Relaxed structures: HfTiNiSi3

In HfTiNiSi3, a fraction x of the Ti atoms was replaced by W. Every composition used one cell of 12 atoms with 2 of these sites, and the atoms and the lattice relaxed.

HfTiNiSi3 (Pm), relaxed in r2SCAN (VASP):
{"group": "Pm", "cell": {"a": 3.718, "b": 3.589, "c": 6.922, "beta": 105.58}, "sites": [["Hf", "1a", 0.8998, 0, 0.7997], ["Ni", "1a", 0.5729, 0, 0.1455], ["Si", "1a", 0.2358, 0, 0.4715], ["Si", "1b", 0.4614, 0.5, 0.923], ["Si", "1b", 0.736, 0.5, 0.4722], ["Ti", "1b", 0.0941, 0.5, 0.1881]]}

HfTiNiSi3 (Pm), relaxed in PBEsol (VASP):
{"group": "Pm", "cell": {"a": 3.713, "b": 3.578, "c": 6.834, "beta": 105.76}, "sites": [["Hf", "1a", 0.9007, 0, 0.8016], ["Ni", "1a", 0.5748, 0, 0.1495], ["Si", "1a", 0.2359, 0, 0.4715], ["Si", "1b", 0.4594, 0.5, 0.919], ["Si", "1b", 0.7359, 0.5, 0.4719], ["Ti", "1b", 0.0933, 0.5, 0.1866]]}

Hf2TiWNi2Si6 (Cm), relaxed in PBEsol (VASP):
{"group": "Cm", "cell": {"a": 7.368, "b": 7.226, "c": 6.809, "beta": 105.65}, "sites": [["Hf", "4b", 0.2005, 0.2507, 0.8027], ["Ni", "4b", 0.0336, 0.25, 0.1359], ["Si", "2a", 0.1182, 0.5, 0.4776], ["Si", "2a", 0.1204, 0, 0.476], ["Si", "2a", 0.4773, 0.5, 0.9192], ["Si", "2a", 0.482, 0, 0.9189], ["Si", "4b", 0.3688, 0.2488, 0.4716], ["Ti", "2a", 0.2968, 0, 0.1873], ["W", "2a", 0.2996, 0.5, 0.2004]]}

HfWNiSi3 (Pm), relaxed in r2SCAN (VASP):
{"group": "Pm", "cell": {"a": 3.652, "b": 3.642, "c": 6.874, "beta": 105.37}, "sites": [["Hf", "1a", 0.8999, 0, 0.7995], ["Ni", "1a", 0.5646, 0, 0.1291], ["Si", "1a", 0.2353, 0, 0.4706], ["Si", "1b", 0.4617, 0.5, 0.9234], ["Si", "1b", 0.739, 0.5, 0.4782], ["W", "1b", 0.0995, 0.5, 0.1993]]}

HfWNiSi3 (Pm), relaxed in PBEsol (VASP):
{"group": "Pm", "cell": {"a": 3.66, "b": 3.627, "c": 6.796, "beta": 105.59}, "sites": [["Hf", "1a", 0.9012, 0, 0.8022], ["Ni", "1a", 0.5655, 0, 0.1309], ["Si", "1a", 0.2361, 0, 0.4724], ["Si", "1b", 0.4591, 0.5, 0.9181], ["Si", "1b", 0.7393, 0.5, 0.4785], ["W", "1b", 0.0988, 0.5, 0.1978]]}
